Relaxed structures: ZnSiN2

In ZnSiN2, every Si atom was replaced by Ge or Sn. Each began in the structure of ZnSiN2, and the atoms and the lattice relaxed within its symmetry.

ZnSiN2 (P-6m2), unstable to distortion according to a learned potential, relaxed in PBE (Quantum ESPRESSO):
{"group": "P-6m2", "cell": {"a": 3.347, "c": 4.265}, "sites": [["N", "1b", 0, 0, 0.5], ["N", "1e", "2/3", "1/3", 0], ["Si", "1a", 0, 0, 0], ["Zn", "1f", "2/3", "1/3", 0.5]]}

ZnGeN2 (P-6m2), unstable to distortion according to a learned potential, relaxed in PBE (Quantum ESPRESSO):
{"group": "P-6m2", "cell": {"a": 3.458, "c": 4.444}, "sites": [["Ge", "1a", 0, 0, 0], ["N", "1b", 0, 0, 0.5], ["N", "1e", "2/3", "1/3", 0], ["Zn", "1f", "2/3", "1/3", 0.5]]}

ZnSnN2 (P-6m2), relaxed in PBE (Quantum ESPRESSO):
{"group": "P-6m2", "cell": {"a": 3.672, "c": 4.543}, "sites": [["N", "1b", 0, 0, 0.5], ["N", "1e", "2/3", "1/3", 0], ["Sn", "1a", 0, 0, 0], ["Zn", "1f", "2/3", "1/3", 0.5]]}

ZnGeN2 (P-6m2), held on the lattice of ZnSiN2, relaxed in PBE (Quantum ESPRESSO):
{"group": "P-6m2", "cell": {"a": 3.347, "c": 4.265}, "sites": [["Ge", "1a", 0, 0, 0], ["N", "1b", 0, 0, 0.5], ["N", "1e", "2/3", "1/3", 0], ["Zn", "1f", "2/3", "1/3", 0.5]]}
